Relaxed structures: TiMoMn4

In TiMoMn4, one Mn atom in 16 was replaced by Fe, Cu or Cd. All runs used one cell of 24 atoms, in which the atoms and the lattice relaxed.

TiMoMn4 (F-43m), relaxed in r2SCAN+rVV10:
{"group": "F-43m", "cell": {"a": 6.632}, "sites": [["Mn", "16e", 0.1263, 0.1263, 0.6263], ["Mo", "4c", 0.25, 0.25, 0.25], ["Ti", "4a", 0, 0, 0]]}

Fe substituting for Mn in TiMoMn4 (F-43m), 1 in 16, relaxed in r2SCAN:
{"group": "R3m", "cell": {"a": 9.372, "c": 11.559}, "sites": [["Fe", "3a", 0, 0, 0.3717], ["Mn", "9b", 0.0005, 0.5002, 0.3729], ["Mn", "9b", 0.0838, 0.1676, 0.5426], ["Mn", "9b", 0.1652, 0.0826, 0.2075], ["Mn", "18c", 0.084, 0.4158, 0.5422], ["Mo", "3a", 0, 0, 0.7504], ["Mo", "9b", 0.1673, 0.3346, 0.0848], ["Ti", "3a", 0, 0, 0.9998], ["Ti", "9b", 0.002, 0.501, 0.0005]]}

Fe substituting for Mn in TiMoMn4 (F-43m), 1 in 16, relaxed in PBEsol:
{"group": "R3m", "cell": {"a": 9.332, "c": 11.494}, "sites": [["Fe", "3a", 0, 0, 0.3725], ["Mn", "9b", 0.0004, 0.5002, 0.3732], ["Mn", "9b", 0.0838, 0.1677, 0.5424], ["Mn", "9b", 0.1651, 0.0826, 0.2076], ["Mn", "18c", 0.084, 0.4158, 0.5422], ["Mo", "3a", 0, 0, 0.7501], ["Mo", "9b", 0.1672, 0.3345, 0.0844], ["Ti", "3a", 0, 0, 0.9999], ["Ti", "9b", 0.0019, 0.5009, 0.0004]]}

Fe substituting for Mn in TiMoMn4 (F-43m), 1 in 16, relaxed in r2SCAN+rVV10:
{"group": "R3m", "cell": {"a": 9.351, "c": 11.531}, "sites": [["Fe", "3a", 0, 0, 0.3719], ["Mn", "9b", 0.0005, 0.5002, 0.373], ["Mn", "9b", 0.0838, 0.1675, 0.5425], ["Mn", "9b", 0.1652, 0.0826, 0.2075], ["Mn", "18c", 0.0839, 0.4158, 0.5422], ["Mo", "3a", 0, 0, 0.7503], ["Mo", "9b", 0.1673, 0.3346, 0.0847], ["Ti", "3a", 0, 0, 0.9998], ["Ti", "9b", 0.002, 0.501, 0.0005]]}

Cu substituting for Mn in TiMoMn4 (F-43m), 1 in 16, relaxed in r2SCAN:
{"group": "R3m", "cell": {"a": 9.347, "c": 11.689}, "sites": [["Cu", "3a", 0, 0, 0.374], ["Mn", "9b", 0.0034, 0.5017, 0.3729], ["Mn", "9b", 0.0842, 0.1684, 0.5442], ["Mn", "9b", 0.1648, 0.0824, 0.2034], ["Mn", "18c", 0.0841, 0.4166, 0.5425], ["Mo", "3a", 0, 0, 0.7499], ["Mo", "9b", 0.0008, 0.5004, 0.7537], ["Ti", "3a", 0, 0, 0.9963], ["Ti", "9b", 0.0065, 0.5032, 0.0009]]}

Cu substituting for Mn in TiMoMn4 (F-43m), 1 in 16, relaxed in PBEsol:
{"group": "R3m", "cell": {"a": 9.314, "c": 11.605}, "sites": [["Cu", "3a", 0, 0, 0.3743], ["Mn", "9b", 0.0025, 0.5013, 0.3734], ["Mn", "9b", 0.0842, 0.1683, 0.5446], ["Mn", "9b", 0.1645, 0.0823, 0.2034], ["Mn", "18c", 0.0841, 0.4164, 0.5424], ["Mo", "3a", 0, 0, 0.7498], ["Mo", "9b", 0.0006, 0.5003, 0.7527], ["Ti", "3a", 0, 0, 0.9969], ["Ti", "9b", 0.0055, 0.5028, 0.0009]]}

Cu substituting for Mn in TiMoMn4 (F-43m), 1 in 16, relaxed in r2SCAN+rVV10:
{"group": "R3m", "cell": {"a": 9.327, "c": 11.653}, "sites": [["Cu", "3a", 0, 0, 0.3741], ["Mn", "9b", 0.0032, 0.5016, 0.373], ["Mn", "9b", 0.0841, 0.1683, 0.5442], ["Mn", "9b", 0.1648, 0.0824, 0.2035], ["Mn", "18c", 0.0841, 0.4165, 0.5424], ["Mo", "3a", 0, 0, 0.7499], ["Mo", "9b", 0.0006, 0.5003, 0.7534], ["Ti", "3a", 0, 0, 0.9966], ["Ti", "9b", 0.0064, 0.5032, 0.0008]]}

Cd substituting for Mn in TiMoMn4 (F-43m), 1 in 16, relaxed in r2SCAN:
{"group": "R3m", "cell": {"a": 9.415, "c": 11.846}, "sites": [["Cd", "3a", 0, 0, 0.3753], ["Mn", "9b", 0.0048, 0.5024, 0.3723], ["Mn", "9b", 0.0877, 0.1755, 0.5516], ["Mn", "9b", 0.1685, 0.0842, 0.1965], ["Mn", "18c", 0.0003, 0.25, 0.8755], ["Mo", "3a", 0, 0, 0.7534], ["Mo", "9b", 0.0094, 0.5047, 0.7543], ["Ti", "3a", 0, 0, 0.9918], ["Ti", "9b", 0.1675, 0.3349, 0.3341]]}

Cd substituting for Mn in TiMoMn4 (F-43m), 1 in 16, relaxed in PBEsol:
{"group": "R3m", "cell": {"a": 9.38, "c": 11.757}, "sites": [["Cd", "3a", 0, 0, 0.3751], ["Mn", "9b", 0.0035, 0.5017, 0.373], ["Mn", "9b", 0.087, 0.174, 0.5518], ["Mn", "9b", 0.1676, 0.0838, 0.1961], ["Mn", "18c", 0.0836, 0.4169, 0.5423], ["Mo", "3a", 0, 0, 0.7532], ["Mo", "9b", 0.0083, 0.5041, 0.7532], ["Ti", "3a", 0, 0, 0.9928], ["Ti", "9b", 0.1677, 0.3355, 0.3341]]}

Cd substituting for Mn in TiMoMn4 (F-43m), 1 in 16, relaxed in r2SCAN+rVV10:
{"group": "R3m", "cell": {"a": 9.395, "c": 11.807}, "sites": [["Cd", "3a", 0, 0, 0.3753], ["Mn", "9b", 0.0046, 0.5023, 0.3724], ["Mn", "9b", 0.0875, 0.1749, 0.5516], ["Mn", "9b", 0.1684, 0.0842, 0.1966], ["Mn", "18c", 0.0002, 0.2499, 0.8755], ["Mo", "3a", 0, 0, 0.7534], ["Mo", "9b", 0.0089, 0.5045, 0.7539], ["Ti", "3a", 0, 0, 0.9921], ["Ti", "9b", 0.1673, 0.3347, 0.3341]]}
